Relaxed structures: WMoO6

A uniaxial stress strained a sheet of WMoO6 along a shortest lattice vector. Positive strain is tensile. The atoms and the rest of the lattice relaxed, so that the only stress is the imposed one.

A sheet of WMoO6, -2.4% uniaxial strain along a shortest lattice vector, relaxed in PBE (VASP):
8
Lattice="0 -3.8738 0 3.6346 0 0 0 0 19.3187" pbc="T T F"
O 2.726 -2.058 6.373
W 2.726 -1.974 8.078
O 2.726 -0.161 8.326
O 0.909 -2.179 8.683
O 2.726 -2.131 10.669
O 0.909 -0.279 11.017
Mo 0.909 -2.401 11.261
O 0.909 -2.275 12.936

A sheet of WMoO6, -1.2% uniaxial strain along a shortest lattice vector, relaxed in PBE (VASP):
8
Lattice="0 -3.8632 0 3.6793 0 0 0 0 19.3187" pbc="T T F"
O 2.759 -2.055 6.408
W 2.759 -1.98 8.113
O 2.759 -0.161 8.365
O 0.92 -2.165 8.687
O 2.759 -2.132 10.662
O 0.92 -0.277 10.979
Mo 0.92 -2.386 11.227
O 0.92 -2.265 12.902

A sheet of WMoO6, +1.2% uniaxial strain along a shortest lattice vector, relaxed in PBE (VASP):
8
Lattice="0 -3.8405 0 3.7687 0 0 0 0 19.3187" pbc="T T F"
O 2.827 -2.057 6.46
W 2.827 -2 8.164
O 2.827 -0.167 8.426
O 0.942 -2.14 8.681
O 2.827 -2.128 10.662
O 0.942 -0.266 10.921
Mo 0.942 -2.347 11.177
O 0.942 -2.237 12.852

A sheet of WMoO6, +2.4% uniaxial strain along a shortest lattice vector, relaxed in PBE (VASP):
8
Lattice="0 -3.8304 0 3.8134 0 0 0 0 19.3187" pbc="T T F"
O 2.86 -2.06 6.482
W 2.86 -2.012 8.187
O 2.86 -0.172 8.453
O 0.953 -2.129 8.677
O 2.86 -2.126 10.663
O 0.953 -0.259 10.896
Mo 0.953 -2.327 11.155
O 0.953 -2.221 12.829

A sheet of WMoO6, +2.4% uniaxial strain along a shortest lattice vector, other dimensions held, relaxed in PBE (VASP):
8
Lattice="0 -3.8506 0 3.8134 0 0 0 0 19.3187" pbc="T T F"
O 2.86 -2.064 6.491
W 2.86 -2.001 8.195
O 2.86 -0.169 8.45
O 0.953 -2.14 8.687
O 2.86 -2.143 10.653
O 0.953 -0.265 10.9
Mo 0.953 -2.357 11.146
O 0.953 -2.238 12.821
